Relaxed structures: Hf3SSe5

One point defect at a time was put into Hf3SSe5: S vacancy; Se-on-S antisite; S-on-Se antisite (site 3 of 5). The perfect cell has 36 atoms. Its lattice was held, and the atoms relaxed.

Hf3SSe5 (P3m1), relaxed in r2SCAN+D3(BJ) (VASP):
{"group": "P3m1", "cell": {"a": 3.724, "c": 18.431}, "sites": [["Hf", "1b", "1/3", "2/3", 0.0061], ["Hf", "1b", "1/3", "2/3", 0.3304], ["Hf", "1b", "1/3", "2/3", 0.6675], ["S", "1a", 0, 0, 0.08], ["Se", "1a", 0, 0, 0.4151], ["Se", "1a", 0, 0, 0.7522], ["Se", "1c", "2/3", "1/3", 0.2457], ["Se", "1c", "2/3", "1/3", 0.5828], ["Se", "1c", "2/3", "1/3", 0.9202]]}

A neutral S vacancy in Hf3SSe5 (P3m1), 36-atom cell, spin-polarized, relaxed in r2SCAN+D3(BJ) (VASP):
{"group": "P3m1", "cell": {"a": 7.447, "c": 18.431}, "sites": [["Hf", "1c", "2/3", "1/3", 0.3322], ["Hf", "1c", "2/3", "1/3", 0.6715], ["Hf", "1c", "2/3", "1/3", 0.9926], ["Hf", "3d", 0.1666, 0.3332, 0.3322], ["Hf", "3d", 0.1668, 0.3335, 0.6699], ["Hf", "3d", 0.1725, 0.3449, 0.9956], ["S", "3d", 0.0026, 0.5013, 0.9191], ["Se", "1a", 0, 0, 0.2474], ["Se", "1a", 0, 0, 0.5852], ["Se", "1b", "1/3", "2/3", 0.083], ["Se", "1b", "1/3", "2/3", 0.4169], ["Se", "1b", "1/3", "2/3", 0.7546], ["Se", "3d", 0.3299, 0.1649, 0.0775], ["Se", "3d", 0.3316, 0.1658, 0.7555], ["Se", "3d", 0.3334, 0.1667, 0.417], ["Se", "3d", 0.5001, 0.0002, 0.2473], ["Se", "3d", 0.5007, 0.0014, 0.5857]]}

A neutral S vacancy in Hf3SSe5 (P3m1), 36-atom cell, spin-polarized, relaxed in PBE+D3(BJ) (GPAW):
{"group": "P3m1", "cell": {"a": 7.397, "c": 18.039}, "sites": [["Hf", "1c", "2/3", "1/3", 0.332], ["Hf", "1c", "2/3", "1/3", 0.6721], ["Hf", "1c", "2/3", "1/3", 0.9929], ["Hf", "3d", 0.1666, 0.3332, 0.3322], ["Hf", "3d", 0.1668, 0.3336, 0.6694], ["Hf", "3d", 0.1717, 0.3435, 0.9952], ["S", "3d", 0.0026, 0.5013, 0.9158], ["Se", "1a", 0, 0, 0.2437], ["Se", "1a", 0, 0, 0.5809], ["Se", "1b", "1/3", "2/3", 0.0858], ["Se", "1b", "1/3", "2/3", 0.4206], ["Se", "1b", "1/3", "2/3", 0.7577], ["Se", "3d", 0, 0.5, 0.2435], ["Se", "3d", 0.3298, 0.1649, 0.0814], ["Se", "3d", 0.3303, 0.1652, 0.759], ["Se", "3d", 0.3336, 0.1668, 0.4205], ["Se", "3d", 0.5012, 0.0024, 0.582]]}

A neutral Se-on-S antisite in Hf3SSe5 (P3m1), 36-atom cell, relaxed in r2SCAN+D3(BJ) (VASP):
{"group": "P3m1", "cell": {"a": 7.447, "c": 18.431}, "sites": [["Hf", "1c", "2/3", "1/3", 0.3327], ["Hf", "1c", "2/3", "1/3", 0.668], ["Hf", "1c", "2/3", "1/3", 0.9952], ["Hf", "3d", 0.1667, 0.3333, 0.3326], ["Hf", "3d", 0.1667, 0.3334, 0.6687], ["Hf", "3d", 0.168, 0.3361, 0.9959], ["S", "3d", 0.5, 0, 0.9216], ["Se", "1a", 0, 0, 0.248], ["Se", "1a", 0, 0, 0.5841], ["Se", "1a", 0, 0, 0.912], ["Se", "1b", "1/3", "2/3", 0.0821], ["Se", "1b", "1/3", "2/3", 0.4173], ["Se", "1b", "1/3", "2/3", 0.7536], ["Se", "3d", 0.0006, 0.5003, 0.5838], ["Se", "3d", 0.3326, 0.1663, 0.0811], ["Se", "3d", 0.3333, 0.1666, 0.4174], ["Se", "3d", 0.3343, 0.1671, 0.7531], ["Se", "3d", 0.5, 0.0001, 0.248]]}

A neutral Se-on-S antisite in Hf3SSe5 (P3m1), 36-atom cell, relaxed in PBE+D3(BJ) (GPAW):
{"group": "P3m1", "cell": {"a": 7.397, "c": 18.039}, "sites": [["Hf", "1c", "2/3", "1/3", 0.3328], ["Hf", "1c", "2/3", "1/3", 0.6677], ["Hf", "1c", "2/3", "1/3", 0.9949], ["Hf", "3d", 0.1666, 0.3333, 0.3326], ["Hf", "3d", 0.1667, 0.3335, 0.6686], ["Hf", "3d", 0.1679, 0.3359, 0.996], ["S", "3d", 0.0001, 0.5, 0.9184], ["Se", "1a", 0, 0, 0.2443], ["Se", "1a", 0, 0, 0.5804], ["Se", "1a", 0, 0, 0.9086], ["Se", "1b", "1/3", "2/3", 0.0858], ["Se", "1b", "1/3", "2/3", 0.4209], ["Se", "1b", "1/3", "2/3", 0.7572], ["Se", "3d", 0.0008, 0.5004, 0.58], ["Se", "3d", 0.3329, 0.1664, 0.0848], ["Se", "3d", 0.3332, 0.1666, 0.421], ["Se", "3d", 0.3346, 0.1673, 0.7565], ["Se", "3d", 0.5001, 0.0002, 0.2444]]}

A neutral S-on-Se antisite (site 3 of 5) in Hf3SSe5 (P3m1), 36-atom cell, relaxed in r2SCAN+D3(BJ) (VASP):
{"group": "P3m1", "cell": {"a": 7.447, "c": 18.431}, "sites": [["Hf", "1c", "2/3", "1/3", 0.3333], ["Hf", "1c", "2/3", "1/3", 0.6688], ["Hf", "1c", "2/3", "1/3", 0.9936], ["Hf", "3d", 0.1653, 0.3307, 0.6682], ["Hf", "3d", 0.1666, 0.3333, 0.3328], ["Hf", "3d", 0.1667, 0.3334, 0.9937], ["S", "1a", 0, 0, 0.5938], ["S", "1a", 0, 0, 0.9198], ["S", "3d", 0, 0.5, 0.9198], ["Se", "1a", 0, 0, 0.248], ["Se", "1b", "1/3", "2/3", 0.0796], ["Se", "1b", "1/3", "2/3", 0.4175], ["Se", "1b", "1/3", "2/3", 0.7528], ["Se", "3d", 0.0002, 0.5001, 0.5838], ["Se", "3d", 0.3327, 0.1663, 0.4178], ["Se", "3d", 0.3333, 0.1667, 0.0796], ["Se", "3d", 0.3343, 0.1671, 0.7536], ["Se", "3d", 0.5002, 0.0004, 0.2483]]}

A neutral S-on-Se antisite (site 3 of 5) in Hf3SSe5 (P3m1), 36-atom cell, relaxed in PBE+D3(BJ) (GPAW):
{"group": "P3m1", "cell": {"a": 7.397, "c": 18.039}, "sites": [["Hf", "1c", "2/3", "1/3", 0.3334], ["Hf", "1c", "2/3", "1/3", 0.6686], ["Hf", "1c", "2/3", "1/3", 0.9937], ["Hf", "3d", 0.1654, 0.3309, 0.6679], ["Hf", "3d", 0.1666, 0.3332, 0.3327], ["Hf", "3d", 0.1667, 0.3334, 0.9938], ["S", "1a", 0, 0, 0.5902], ["S", "1a", 0, 0, 0.9168], ["S", "3d", 0.0001, 0.5, 0.9168], ["Se", "1a", 0, 0, 0.2442], ["Se", "1b", "1/3", "2/3", 0.0835], ["Se", "1b", "1/3", "2/3", 0.4209], ["Se", "1b", "1/3", "2/3", 0.7562], ["Se", "3d", 0.0003, 0.5001, 0.58], ["Se", "3d", 0.3324, 0.1662, 0.4214], ["Se", "3d", 0.3334, 0.1667, 0.0835], ["Se", "3d", 0.3342, 0.1671, 0.757], ["Se", "3d", 0.5003, 0.0006, 0.2446]]}
